Crystal record: Zn2Cd2SSeTe2 (Amm2)

This crystal was derived from Cd4SSeTe2 (Pmm2; itself made from Cd2SeTe by substitution) by rearranging the S and Se atoms into a pattern of space group Amm2, then replacing 50% of the Cd by Zn in an ordered pattern.

We optimised the atoms and lattice with plane-wave PBEsol in VASP, keeping the symmetry. We then ran the hybrid HSE06 (VASP) on the result. For comparison we relaxed it with the machine-learned potential SevenNet-l3i5.

Computing times, on virtual CPUs of a shared Intel Xeon server
Method | k-points | One run
PBEsol (VASP) | 6×4×4 | 2 min on 1 CPU
r2SCAN (VASP) | 6×4×4 | 15 min on 1 CPU
HSE06 (VASP) | 3×2×2 | 2.7 min on 2 CPUs
SevenNet-l3i5 | n/a | under 1 s on 1 CPU
One run is the wall time to compute the 8-atom cell from scratch, at fixed geometry with those k-points, plus any analysis of its bands, orbitals and charges, which differs between methods.

Spin-orbit coupling is left out of the properties listed below, though the crystal holds Te. The formation energy's elemental references include the S8 molecule.

The crystal is orthorhombic (Amm2). Its primitive cell in extended XYZ format, in Å:
8
Lattice="0 -4.2002 0 4.2755 0 6.0313 -4.2755 0 6.0313" pbc="T T T"
S -2.138 0 5.901
Se 2.138 0 5.939
Cd -0.069 0 7.391
Cd 0.069 0 1.36
Zn 2.138 -2.1 4.631
Zn -2.138 -2.1 4.698
Te 0.008 -2.1 9.201
Te -0.008 -2.1 3.169

Cd has 1 S at 2.55, 1 Se at 2.64 and 2 Te at 2.77 Å.

Property | Method and value
Band gap (eV) | PBEsol gives 0.45, HSE06 gives 1.47
Formation energy (eV/atom) | PBEsol gives −0.479, SevenNet-l3i5 gives −0.545
Volume per atom (Å³) | PBEsol gives 27.08, SevenNet-l3i5 gives 28.64
Bulk modulus (GPa) | SevenNet-l3i5 gives 46
Harmonic-mean electron mass (m_e) | PBEsol gives 0.073
Harmonic-mean hole mass (m_e) | PBEsol gives 0.15

In PBEsol the gap is direct; the valence edge is mainly Te p.

At 0 K, SevenNet-l3i5 finds no imaginary vibration in a supercell of 16 atoms. Its PBEsol energy of mixing from Cd4SSeTe2 and Zn4SSeTe2 in the Amm2 structure is +12 meV/atom.